Triclinic FeCo4Ni7 from first principles

The starting structure is a calculated one from the Alexandria database (agm006089083).

How was it computed?
r2SCAN: meta-GGA DFT (our DFT code), gave the structure
HSE06: hybrid DFT (our DFT code), at the r2SCAN geometry
PBEsol: plane-wave DFT (our DFT code), relaxed for itself

Computing times, on virtual CPUs of a shared AMD EPYC server
Method | k-points | One run
r2SCAN (our DFT code) | 8×6×5 | 1.7 min on 6 CPUs
r2SCAN (VASP) | 8×6×5 | not given
PBEsol (our DFT code) | 8×6×5 | 91 s on 4 CPUs
r2SCAN+rVV10 (our DFT code) | 8×6×5 | 2.3 min on 2 CPUs
HSE06 (our DFT code) | 8×6×5 | 6.9 min on 16 CPUs
HSE03 (our DFT code) | 8×6×5 | 5.2 min on 16 CPUs
PBEsol+DMFT (w2dynamics) | 8×8×6 | not given
One run is the wall time to compute the 12-atom cell from scratch, at fixed geometry with those k-points, plus any analysis of its bands, orbitals and charges, which differs between methods. DMFT's k-points and times are for primitive cells, which can have fewer atoms, and one run covers its bands and all the iterations of its loop.

r2SCAN tends to overstate a metal's moments. HSE06 tends to make a metal's bands too wide and its moments too large, so a GGA is often nearer to measurement. The density of states is a broadened average over interpolated bands, and can be 20% or more from the value at the Fermi level itself. The spins were started parallel, and another order may lie lower.

Where are the atoms?
The crystal is triclinic (P-1). Its primitive cell in POSCAR format:
FeCo4Ni7
1.0
4.2336 -0.0039 -0.0316
-0.002 5.0032 0.003
1.9503 1.2389 6.0438
Fe Co Ni
1 4 7
Direct
0 0 0
0.0028 0.1683 0.3366
0.9972 0.8317 0.6634
0.4973 0.5824 0.6659
0.5027 0.4176 0.3341
0 0.5 0
0.9989 0.3337 0.6669
0.0011 0.6663 0.3331
0.4985 0.2534 0.9985
0.5015 0.7466 0.0015
0.4977 0.0826 0.666
0.5023 0.9174 0.334

What does the calculation predict?
Formation energy (eV/atom): r2SCAN gives −0.040, PBEsol gives −0.016
Spin moment per atom (μB): r2SCAN gives 1.27, HSE06 gives 1.37, PBEsol gives 1.14
Volume per atom (Å³): r2SCAN gives 10.69, PBEsol gives 10.46
Bulk modulus (GPa): PBEsol gives 232
Density of states within 0.4 eV of E_F (states/eV per atom): r2SCAN gives 0.83, HSE06 gives 0.28, PBEsol gives 1.10

It has no band gap in r2SCAN, and the states at the Fermi level are mainly Ni d and Co d. It has none in HSE06 or HSE03 either. Dynamical mean-field theory (PBEsol+DMFT in w2dynamics; U = 7.3 eV and J = 0.88 eV on Co d; U = 6.6 eV and J = 0.82 eV on Fe d; U = 8.5 eV and J = 0.93 eV on Ni d) describes the paramagnet at 600 K. Such results depend on U and J. The paramagnet is a metal whose carriers scatter off the localised d electrons of Fe, so no mass enhancement is given. It has unscreened d moments of up to 2.5 μB.

What is known of its stability?
At 0 K, PBEsol finds no imaginary vibration at the zone centre.